Relaxed structures: RbK2Cu3P2

A uniaxial stress strained RbK2Cu3P2 along [11-20]. Positive strain is tensile. Indices refer to the conventional cell of the ordered crystal (R-3m). The atoms and the rest of the lattice relaxed, so that the only stress is the imposed one.

RbK2Cu3P2 (R-3m), relaxed in r2SCAN+rVV10:
{"group": "R-3m", "cell": {"a": 5.646, "c": 20.053}, "sites": [["Cu", "9d", 0, 0.5, 0.5], ["K", "6c", 0, 0, 0.4086], ["P", "6c", 0, 0, 0.2428], ["Rb", "3a", 0, 0, 0]]}

RbK2Cu3P2 (R-3m), relaxed in PBE0:
{"group": "R-3m", "cell": {"a": 5.793, "c": 20.127}, "sites": [["Cu", "9d", 0, 0.5, 0.5], ["K", "6c", 0, 0, 0.4079], ["P", "6c", 0, 0, 0.2416], ["Rb", "3a", 0, 0, 0]]}

RbK2Cu3P2 (R-3m), +0.75% uniaxial strain along [11-20], relaxed in HSE06:
{"group": "C2/m", "cell": {"a": 10.028, "b": 5.848, "c": 7.465, "beta": 116.28}, "sites": [["Cu", "2c", 0, 0, 0.5], ["Cu", "4f", 0.25, 0.25, 0.5], ["K", "4i", 0.0921, 0.5, 0.7762], ["P", "4i", 0.2413, 0, 0.7242], ["Rb", "2a", 0, 0, 0]]}

RbK2Cu3P2 (R-3m), +0.75% uniaxial strain along [11-20], relaxed in PBEsol:
{"group": "C2/m", "cell": {"a": 9.741, "b": 5.679, "c": 7.387, "beta": 115.78}, "sites": [["Cu", "2c", 0, 0, 0.5], ["Cu", "4f", 0.25, 0.25, 0.5], ["K", "4i", 0.0911, 0.5, 0.7727], ["P", "4i", 0.2427, 0, 0.7283], ["Rb", "2a", 0, 0, 0]]}

RbK2Cu3P2 (R-3m), +0.75% uniaxial strain along [11-20], relaxed in r2SCAN:
{"group": "C2/m", "cell": {"a": 9.861, "b": 5.749, "c": 7.447, "beta": 115.9}, "sites": [["Cu", "2c", 0, 0, 0.5], ["Cu", "4f", 0.25, 0.25, 0.5], ["K", "4i", 0.0914, 0.5, 0.7734], ["P", "4i", 0.2416, 0, 0.7248], ["Rb", "2a", 0, 0, 0]]}

RbK2Cu3P2 (R-3m), +0.75% uniaxial strain along [11-20], relaxed in r2SCAN+rVV10:
{"group": "C2/m", "cell": {"a": 9.758, "b": 5.688, "c": 7.408, "beta": 115.78}, "sites": [["Cu", "2c", 0, 0, 0.5], ["Cu", "4f", 0.25, 0.25, 0.5], ["K", "4i", 0.0916, 0.5, 0.7739], ["P", "4i", 0.2427, 0, 0.7282], ["Rb", "2a", 0, 0, 0]]}

RbK2Cu3P2 (R-3m), +0.75% uniaxial strain along [11-20], relaxed in PBE0:
{"group": "C2/m", "cell": {"a": 10.009, "b": 5.836, "c": 7.464, "beta": 116.23}, "sites": [["Cu", "2c", 0, 0, 0.5], ["Cu", "4f", 0.25, 0.25, 0.5], ["K", "4i", 0.0921, 0.5, 0.7762], ["P", "4i", 0.2414, 0, 0.7245], ["Rb", "2a", 0, 0, 0]]}

RbK2Cu3P2 (R-3m), +1.5% uniaxial strain along [11-20], relaxed in HSE06:
{"group": "C2/m", "cell": {"a": 10.006, "b": 5.891, "c": 7.434, "beta": 116.02}, "sites": [["Cu", "2c", 0, 0, 0.5], ["Cu", "4f", 0.25, 0.25, 0.5], ["K", "4i", 0.0922, 0.5, 0.7762], ["P", "4i", 0.2412, 0, 0.7238], ["Rb", "2a", 0, 0, 0]]}

RbK2Cu3P2 (R-3m), +1.5% uniaxial strain along [11-20], relaxed in PBEsol:
{"group": "C2/m", "cell": {"a": 9.721, "b": 5.721, "c": 7.357, "beta": 115.55}, "sites": [["Cu", "2c", 0, 0, 0.5], ["Cu", "4f", 0.25, 0.25, 0.5], ["K", "4i", 0.0912, 0.5, 0.7725], ["P", "4i", 0.2426, 0, 0.728], ["Rb", "2a", 0, 0, 0]]}

RbK2Cu3P2 (R-3m), +1.5% uniaxial strain along [11-20], relaxed in r2SCAN:
{"group": "C2/m", "cell": {"a": 9.84, "b": 5.792, "c": 7.417, "beta": 115.68}, "sites": [["Cu", "2c", 0, 0, 0.5], ["Cu", "4f", 0.25, 0.25, 0.5], ["K", "4i", 0.0915, 0.5, 0.7732], ["P", "4i", 0.2415, 0, 0.7245], ["Rb", "2a", 0, 0, 0]]}

RbK2Cu3P2 (R-3m), +1.5% uniaxial strain along [11-20], relaxed in r2SCAN+rVV10:
{"group": "C2/m", "cell": {"a": 9.738, "b": 5.731, "c": 7.379, "beta": 115.57}, "sites": [["Cu", "2c", 0, 0, 0.5], ["Cu", "4f", 0.25, 0.25, 0.5], ["K", "4i", 0.0918, 0.5, 0.7736], ["P", "4i", 0.2427, 0, 0.7279], ["Rb", "2a", 0, 0, 0]]}

RbK2Cu3P2 (R-3m), +1.5% uniaxial strain along [11-20], relaxed in PBE0:
{"group": "C2/m", "cell": {"a": 9.986, "b": 5.88, "c": 7.433, "beta": 115.97}, "sites": [["Cu", "2c", 0, 0, 0.5], ["Cu", "4f", 0.25, 0.25, 0.5], ["K", "4i", 0.0922, 0.5, 0.7762], ["P", "4i", 0.2413, 0, 0.7241], ["Rb", "2a", 0, 0, 0]]}

RbK2Cu3P2 (R-3m), +2.25% uniaxial strain along [11-20], relaxed in HSE06:
{"group": "C2/m", "cell": {"a": 9.984, "b": 5.935, "c": 7.403, "beta": 115.77}, "sites": [["Cu", "2c", 0, 0, 0.5], ["Cu", "4f", 0.25, 0.25, 0.5], ["K", "4i", 0.0922, 0.5, 0.7761], ["P", "4i", 0.241, 0, 0.7235], ["Rb", "2a", 0, 0, 0]]}

RbK2Cu3P2 (R-3m), +2.25% uniaxial strain along [11-20], relaxed in PBEsol:
{"group": "C2/m", "cell": {"a": 9.702, "b": 5.764, "c": 7.328, "beta": 115.33}, "sites": [["Cu", "2c", 0, 0, 0.5], ["Cu", "4f", 0.25, 0.25, 0.5], ["K", "4i", 0.0913, 0.5, 0.7724], ["P", "4i", 0.2425, 0, 0.7277], ["Rb", "2a", 0, 0, 0]]}

RbK2Cu3P2 (R-3m), +2.25% uniaxial strain along [11-20], relaxed in r2SCAN:
{"group": "C2/m", "cell": {"a": 9.821, "b": 5.835, "c": 7.388, "beta": 115.45}, "sites": [["Cu", "2c", 0, 0, 0.5], ["Cu", "4f", 0.25, 0.25, 0.5], ["K", "4i", 0.0917, 0.5, 0.773], ["P", "4i", 0.2414, 0, 0.7241], ["Rb", "2a", 0, 0, 0]]}

RbK2Cu3P2 (R-3m), +2.25% uniaxial strain along [11-20], relaxed in r2SCAN+rVV10:
{"group": "C2/m", "cell": {"a": 9.719, "b": 5.773, "c": 7.351, "beta": 115.36}, "sites": [["Cu", "2c", 0, 0, 0.5], ["Cu", "4f", 0.25, 0.25, 0.5], ["K", "4i", 0.092, 0.5, 0.7734], ["P", "4i", 0.2426, 0, 0.7275], ["Rb", "2a", 0, 0, 0]]}

RbK2Cu3P2 (R-3m), +2.25% uniaxial strain along [11-20], relaxed in PBE0:
{"group": "C2/m", "cell": {"a": 9.965, "b": 5.923, "c": 7.402, "beta": 115.72}, "sites": [["Cu", "2c", 0, 0, 0.5], ["Cu", "4f", 0.25, 0.25, 0.5], ["K", "4i", 0.0922, 0.5, 0.7761], ["P", "4i", 0.2411, 0, 0.7237], ["Rb", "2a", 0, 0, 0]]}

RbK2Cu3P2 (R-3m), +2.25% uniaxial strain along [11-20], other dimensions held, relaxed in HSE06:
{"group": "C2/m", "cell": {"a": 10.053, "b": 5.935, "c": 7.498, "beta": 116.55}, "sites": [["Cu", "2c", 0, 0, 0.5], ["Cu", "4f", 0.25, 0.25, 0.5], ["K", "4i", 0.0925, 0.5, 0.7759], ["P", "4i", 0.242, 0, 0.7218], ["Rb", "2a", 0, 0, 0]]}

RbK2Cu3P2 (R-3m), +2.25% uniaxial strain along [11-20], other dimensions held, relaxed in PBEsol:
{"group": "C2/m", "cell": {"a": 9.763, "b": 5.764, "c": 7.418, "beta": 116.02}, "sites": [["Cu", "2c", 0, 0, 0.5], ["Cu", "4f", 0.25, 0.25, 0.5], ["K", "4i", 0.0917, 0.5, 0.772], ["P", "4i", 0.2433, 0, 0.7259], ["Rb", "2a", 0, 0, 0]]}

RbK2Cu3P2 (R-3m), +2.25% uniaxial strain along [11-20], other dimensions held, relaxed in r2SCAN:
{"group": "C2/m", "cell": {"a": 9.883, "b": 5.835, "c": 7.478, "beta": 116.14}, "sites": [["Cu", "2c", 0, 0, 0.5], ["Cu", "4f", 0.25, 0.25, 0.5], ["K", "4i", 0.092, 0.5, 0.7727], ["P", "4i", 0.2422, 0, 0.7224], ["Rb", "2a", 0, 0, 0]]}

RbK2Cu3P2 (R-3m), +2.25% uniaxial strain along [11-20], other dimensions held, relaxed in r2SCAN+rVV10:
{"group": "C2/m", "cell": {"a": 9.779, "b": 5.773, "c": 7.437, "beta": 116.0}, "sites": [["Cu", "2c", 0, 0, 0.5], ["Cu", "4f", 0.25, 0.25, 0.5], ["K", "4i", 0.0924, 0.5, 0.7732], ["P", "4i", 0.2433, 0, 0.7259], ["Rb", "2a", 0, 0, 0]]}

RbK2Cu3P2 (R-3m), +2.25% uniaxial strain along [11-20], other dimensions held, relaxed in PBE0:
{"group": "C2/m", "cell": {"a": 10.033, "b": 5.923, "c": 7.497, "beta": 116.49}, "sites": [["Cu", "2c", 0, 0, 0.5], ["Cu", "4f", 0.25, 0.25, 0.5], ["K", "4i", 0.0925, 0.5, 0.7759], ["P", "4i", 0.2421, 0, 0.7221], ["Rb", "2a", 0, 0, 0]]}
